Relaxed structures: In5N2PAs2

In In5N2PAs2, every In atom was replaced by Al or Ga. Each began in the structure of In5N2PAs2, and the atoms and the lattice relaxed within its symmetry.

In5N2PAs2 (R3m), relaxed in r2SCAN (VASP):
{"group": "R3m", "cell": {"a": 3.962, "c": 49.358}, "sites": [["As", "3a", 0, 0, 0.2002], ["As", "3a", 0, 0, 0.7914], ["In", "3a", 0, 0, 0.1475], ["In", "3a", 0, 0, 0.3495], ["In", "3a", 0, 0, 0.5566], ["In", "3a", 0, 0, 0.7375], ["In", "3a", 0, 0, 0.9612], ["N", "3a", 0, 0, 0.0051], ["N", "3a", 0, 0, 0.3934], ["P", "3a", 0, 0, 0.6075]]}

In5N2PAs2 (R3m), relaxed in PBEsol (VASP):
{"group": "R3m", "cell": {"a": 3.938, "c": 49.357}, "sites": [["As", "3a", 0, 0, 0.2089], ["As", "3a", 0, 0, 0.7998], ["In", "3a", 0, 0, 0.0385], ["In", "3a", 0, 0, 0.2628], ["In", "3a", 0, 0, 0.443], ["In", "3a", 0, 0, 0.6506], ["In", "3a", 0, 0, 0.8524], ["N", "3a", 0, 0, 0.6067], ["N", "3a", 0, 0, 0.9948], ["P", "3a", 0, 0, 0.3924]]}
